Relaxed structures: TbC3O6H3

The amount of N in TbC3O6H3 was varied, by putting it in place of one O atom (3-fold site) in cells of 26 and 13 atoms. In each cell the atoms and the lattice relaxed.

TbC3O6H3 (R3m), spin-polarized, relaxed in BEEF-vdW (VASP):
{"group": "R3m", "cell": {"a": 10.615, "c": 4.049}, "sites": [["C", "9b", 0.0265, 0.5132, 0.1204], ["H", "9b", 0.1711, 0.3423, 0.1963], ["O", "9b", 0.0847, 0.1694, 0.5034], ["O", "9b", 0.2009, 0.4019, 0.6789], ["Tb", "3a", 0, 0, 0.9964]]}

TbC3O6H3 (R3m), spin-polarized, relaxed in r2SCAN (VASP):
{"group": "R3m", "cell": {"a": 10.423, "c": 3.97}, "sites": [["C", "9b", 0.0268, 0.5134, 0.1199], ["H", "9b", 0.1714, 0.3429, 0.1897], ["O", "9b", 0.0836, 0.1672, 0.5049], ["O", "9b", 0.2011, 0.4023, 0.6828], ["Tb", "3a", 0, 0, 0.0011]]}

TbC3O6H3 (R3m), spin-polarized, relaxed in HSE06 (our DFT code):
{"group": "R3m", "cell": {"a": 10.455, "c": 3.991}, "sites": [["C", "9b", 0.0263, 0.5132, 0.1217], ["H", "9b", 0.1719, 0.3438, 0.1938], ["O", "9b", 0.0846, 0.1693, 0.5035], ["O", "9b", 0.2009, 0.4018, 0.6811], ["Tb", "3a", 0, 0, 0.9928]]}

TbC3O6H3 (R3m), spin-polarized, relaxed in HSE12s (our DFT code):
{"group": "R3m", "cell": {"a": 10.407, "c": 3.974}, "sites": [["C", "9b", 0.0263, 0.5132, 0.121], ["H", "9b", 0.1721, 0.3442, 0.1934], ["O", "9b", 0.0847, 0.1695, 0.5025], ["O", "9b", 0.2008, 0.4017, 0.6801], ["Tb", "3a", 0, 0, 0.0023]]}

N substituting for O (3-fold site) in TbC3O6H3 (R3m), 16.7% N, spin-polarized, relaxed in PBEsol (our DFT code):
13
Lattice="0.0199 -0.0115 3.7987 5.2449 3.0453 1.2828 -5.2102 3.0081 1.233" pbc="T T T"
Tb -5.188 2.996 1.257
C 0.003 2.793 1.701
H -2.478 1.431 1.934
O -0.001 1.545 1.948
O -0.02 3.684 2.586
C -2.797 1.615 3.023
C 2.828 1.646 2.984
N -3.891 2.247 3.175
O 3.907 2.274 3.231
H -2.635 4.479 3.15
O -1.972 1.139 3.902
O 2.045 1.22 3.869
H 0.048 3.088 4.433

N substituting for O (3-fold site) in TbC3O6H3 (R3m), 16.7% N, spin-polarized, relaxed in r2SCAN (VASP):
13
Lattice="0.0377 -0.0218 3.945 5.2738 2.8963 1.3481 -5.3647 3.0973 1.2489" pbc="T T T"
C -0.072 2.769 1.754
O 0.003 1.517 1.982
H 2.551 1.448 2.052
H -2.54 1.467 2.051
O -0.107 3.648 2.651
C -2.802 1.618 3.121
C 2.839 1.574 3.102
N -3.894 2.248 3.304
Tb -0.019 0.011 3.936
O -1.993 1.151 4.017
O 2.061 1.165 4
H -0.069 3.06 4.649
O -1.403 5.233 4.579

N substituting for O (3-fold site) in TbC3O6H3 (R3m), 16.7% N, spin-polarized, relaxed in HSE06 (our DFT code):
13
Lattice="0.0337 -0.0195 4.0101 5.298 2.843 1.3661 -5.4512 3.1472 1.278" pbc="T T T"
C -0.104 2.775 1.794
O -0.006 1.531 2.003
H 2.539 1.43 2.115
H -2.582 1.49 2.105
O -0.142 3.644 2.685
C 2.843 1.545 3.16
C -2.828 1.633 3.175
N -3.916 2.261 3.359
Tb -0.054 0.031 3.986
O 2.072 1.144 4.051
O -2.029 1.171 4.06
O -1.483 5.23 4.647
H -0.122 3.076 4.759

N substituting for O (3-fold site) in TbC3O6H3 (R3m), 16.7% N, spin-polarized, relaxed in HSE12s (our DFT code):
13
Lattice="0.0316 -0.0183 3.9957 5.2756 2.8169 1.3593 -5.4422 3.142 1.277" pbc="T T T"
C -0.114 2.759 1.791
O -0.005 1.524 1.995
H 2.52 1.427 2.111
H -2.577 1.488 2.095
O -0.156 3.62 2.679
C 2.829 1.536 3.15
C -2.818 1.627 3.159
N -3.902 2.253 3.355
Tb -0.055 0.032 3.97
O 2.062 1.142 4.038
O -2.025 1.169 4.04
O -1.489 5.202 4.631
H -0.142 3.063 4.748
